Relaxed structures: RuAl2

Films of RuAl2 with (100) faces were cut to different thicknesses. Each has the bulk's composition, and bare surfaces. The in-plane lattice was held at the bulk's, and all atoms relaxed.

The (100) surface of RuAl2 (Fddd), 3.5 Å film, relaxed in r2SCAN:
9
Lattice="5.9332 -0.0026 0 -0.5646 5.9063 0 0 0 15.3506" pbc="T T F"
Al 4.517 1.451 6.325
Al 0.852 4.452 6.325
Ru 2.967 -0.001 7.493
Ru 0 0 7.675
Al 1.687 1.855 7.675
Al 3.682 4.049 7.675
Ru -0.282 2.953 7.858
Al 4.352 1.27 9.026
Al 1.017 4.634 9.026

The (100) surface of RuAl2 (Fddd), 3.5 Å film, relaxed in PBEsol:
9
Lattice="5.927 0.0004 0 -0.5611 5.9004 0 0 0 15.3506" pbc="T T F"
Al 4.531 1.467 6.318
Al 0.835 4.434 6.318
Ru 2.963 0 7.46
Ru 0 0 7.675
Al 1.692 1.861 7.675
Al 3.674 4.04 7.675
Ru -0.281 2.95 7.89
Al 4.335 1.251 9.032
Al 1.031 4.649 9.032

The (100) surface of RuAl2 (Fddd), 5.9 Å film, relaxed in r2SCAN:
15
Lattice="5.9332 -0.0026 0 -0.5646 5.9063 0 0 0 17.7011" pbc="T T F"
Al 4.924 1.698 6.514
Al 0.445 4.206 6.514
Ru 2.967 -0.001 6.646
Al 1.688 1.876 7.572
Al 3.681 4.027 7.572
Ru 0 0 7.974
Al 3.841 0.961 8.851
Ru -0.282 2.953 8.851
Al 1.527 4.943 8.851
Ru 2.684 2.952 9.727
Al 0.976 1.094 10.129
Al 4.392 4.81 10.129
Ru 2.967 -0.001 11.055
Al 4.473 2.108 11.187
Al 0.896 3.796 11.187

The (100) surface of RuAl2 (Fddd), 5.9 Å film, relaxed in PBEsol:
15
Lattice="5.927 0.0004 0 -0.5611 5.9004 0 0 0 17.7011" pbc="T T F"
Al 4.914 1.688 6.503
Al 0.452 4.213 6.503
Ru 2.963 0 6.661
Al 1.682 1.883 7.566
Al 3.684 4.018 7.566
Ru 0 0 7.977
Al 3.84 0.964 8.851
Ru -0.281 2.95 8.851
Al 1.526 4.937 8.851
Ru 2.683 2.95 9.724
Al 0.968 1.097 10.135
Al 4.398 4.803 10.135
Ru 2.963 0 11.04
Al 4.459 2.102 11.198
Al 0.907 3.799 11.198

The (100) surface of RuAl2 (Fddd), 8.2 Å film, relaxed in r2SCAN:
21
Lattice="5.9332 -0.0026 0 -0.5646 5.9063 0 0 0 20.0517" pbc="T T F"
Al 4.902 1.698 6.448
Al 0.467 4.206 6.448
Ru 2.967 -0.001 6.729
Al 1.661 1.926 7.57
Al 3.707 3.977 7.57
Ru 0 0 7.845
Al 3.83 1.05 8.848
Ru -0.282 2.953 8.835
Al 1.538 4.854 8.848
Al 0.914 1.005 10.026
Ru 2.684 2.952 10.026
Al 4.454 4.898 10.026
Ru 2.967 -0.001 11.217
Al 4.687 1.991 11.204
Al 0.682 3.912 11.204
Ru 0 0 12.207
Al 1.76 1.836 12.481
Al 3.608 4.067 12.481
Ru -0.282 2.953 13.323
Al 4.143 0.863 13.604
Al 1.226 5.041 13.604

The (100) surface of RuAl2 (Fddd), 8.2 Å film, relaxed in PBEsol:
21
Lattice="5.927 0.0004 0 -0.5611 5.9004 0 0 0 20.0517" pbc="T T F"
Al 4.889 1.686 6.44
Al 0.476 4.215 6.44
Ru 2.963 0 6.742
Al 1.657 1.928 7.56
Al 3.709 3.973 7.56
Ru 0 0 7.853
Ru -0.281 2.95 8.83
Al 3.826 1.053 8.852
Al 1.54 4.848 8.852
Al 0.918 1.009 10.026
Ru 2.683 2.95 10.026
Al 4.448 4.892 10.026
Ru 2.963 0 11.222
Al 4.68 1.993 11.2
Al 0.686 3.908 11.2
Ru 0 0 12.198
Al 1.762 1.832 12.491
Al 3.604 4.069 12.491
Ru -0.281 2.95 13.31
Al 4.151 0.874 13.612
Al 1.215 5.027 13.612

The (100) surface of RuAl2 (Fddd), 10.6 Å film, relaxed in r2SCAN:
27
Lattice="5.9332 -0.0026 0 -0.5646 5.9063 0 0 0 22.4022" pbc="T T F"
Al 4.899 1.694 6.462
Al 0.47 4.21 6.462
Ru 2.967 -0.001 6.712
Al 1.658 1.926 7.573
Al 3.71 3.978 7.573
Ru 0 0 7.856
Al 3.825 1.046 8.842
Al 1.544 4.857 8.842
Ru -0.282 2.953 8.869
Al 0.938 0.988 10.03
Ru 2.684 2.952 10.004
Al 4.43 4.916 10.03
Ru 2.967 -0.001 11.201
Al 4.729 1.937 11.201
Al 0.64 3.967 11.201
Ru 0 0 12.398
Al 1.79 1.924 12.372
Al 3.579 3.979 12.372
Ru -0.282 2.953 13.533
Al 3.928 0.952 13.56
Al 1.44 4.952 13.56
Ru 2.684 2.952 14.546
Al 0.924 1.119 14.829
Al 4.444 4.785 14.829
Ru 2.967 -0.001 15.69
Al 4.471 2.083 15.94
Al 0.897 3.821 15.94

The (100) surface of RuAl2 (Fddd), 10.6 Å film, relaxed in PBEsol:
27
Lattice="5.927 0.0004 0 -0.5611 5.9004 0 0 0 22.4022" pbc="T T F"
Al 4.889 1.684 6.453
Al 0.477 4.217 6.453
Ru 2.963 0 6.728
Al 1.652 1.929 7.565
Al 3.714 3.972 7.565
Ru 0 0 7.864
Al 3.82 1.051 8.847
Al 1.546 4.85 8.847
Ru -0.281 2.95 8.871
Al 0.94 0.99 10.03
Ru 2.683 2.95 10.008
Al 4.426 4.911 10.03
Ru 2.963 0 11.201
Al 4.724 1.937 11.201
Al 0.642 3.964 11.201
Ru 0 0 12.394
Al 1.787 1.921 12.373
Al 3.579 3.98 12.373
Ru -0.281 2.95 13.532
Al 3.928 0.953 13.555
Al 1.438 4.948 13.555
Ru 2.683 2.95 14.539
Al 0.92 1.123 14.837
Al 4.446 4.778 14.837
Ru 2.963 0 15.675
Al 4.457 2.077 15.949
Al 0.909 3.824 15.949
